Crystal record: BiFe2AlO6 (P4/mmm)

The starting structure is that of BiFeO3 (R-3m), with 1/2 of the Bi replaced by Al in one ordered arrangement.

r2SCAN: meta-GGA DFT (VASP), gave the structure
HSEsol: hybrid DFT (VASP), at the r2SCAN geometry
PBEsol: plane-wave DFT (VASP), relaxed for itself

Computing times, on virtual CPUs of a shared Intel Xeon server
Method | k-points | One run
r2SCAN (VASP) | 8×6×6 | not given
r2SCAN (GPAW) | 8×6×6 | 5.1 min on 8 CPUs
PBEsol (VASP) | 8×6×6 | not given
r2SCAN+SOC (VASP) | 8×6×6 | not given
revTPSS (VASP) | 8×6×6 | not given
HSEsol (VASP) | 5×3×3 | not given
PBEsol+DMFT (w2dynamics) | 12×8×8 | not given
One run is the wall time to compute the 10-atom cell from scratch, at fixed geometry with those k-points, plus any analysis of its bands, orbitals and charges, which differs between methods. DMFT's k-points and times are for primitive cells, which can have fewer atoms, and one run covers its bands and all the iterations of its loop.

A machine-learned potential finds that this structure, once disturbed, distorts and gains at least 685 meV per atom. r2SCAN tends to overstate a metal's moments. HSEsol is HSE06's screened hybrid on PBEsol in place of PBE. The density of states is a broadened average over interpolated bands, and can be 20% or more from the value at the Fermi level itself. Bulk BiFe2AlO6 was computed with parallel spins. At its relaxed geometry under PBEsol, the lower of two antiparallel starts ends about 155 meV per magnetic atom higher, and no other order was tried. That test may not hold for r2SCAN, which finds much larger moments.

The crystal is tetragonal (P4/mmm). Its primitive cell in fractional coordinates:
a, b, c = 3.803, 5.371, 5.371 Å; α, β, γ = 90°, 90°, 90°
O 0 0 0.5
O 0.5 0.2508 0.7492
O 0.5 0.7492 0.7492
O 0 0.5 0
O 0.5 0.7492 0.2508
O 0.5 0.2508 0.2508
Al 0 0 0
Fe 0.5 0 0.5
Fe 0.5 0.5 0
Bi 0 0.5 0.5

At 0 K, the machine-learned potential SevenNet-l3i5 finds it unstable, with imaginary vibration at the zone centre (down to 303i cm⁻¹).

Formation energy (eV/atom): r2SCAN gives −1.152
Spin moment per atom (μB): r2SCAN gives 0.70, HSEsol gives 0.87, PBEsol gives 0.53
Volume per atom (Å³): r2SCAN gives 10.97
Density of states at E_F (states/eV per atom): r2SCAN gives 0.30, PBEsol gives 0.47

It has no band gap in r2SCAN, and the states at the Fermi level are mainly Fe d. The machine-learned potential SevenNet-l3i5 disagrees on the volume per atom, giving 11.77 Å³. The hybrid HSE06 in the program VASP has no result, as it failed a test of convergence. Dynamical mean-field theory (PBEsol+DMFT in w2dynamics; U = 7.2 eV and J = 0.82 eV on Fe d; a static U of 8 eV on O p) describes the paramagnet at 600 K. Such results depend on U and J, and some true Mott insulators stay metals. The paramagnet is a bad metal, in which d electrons of Fe scatter too strongly to form quasiparticles, so it has no mass enhancement. It has unscreened d moments of up to 4.0 μB.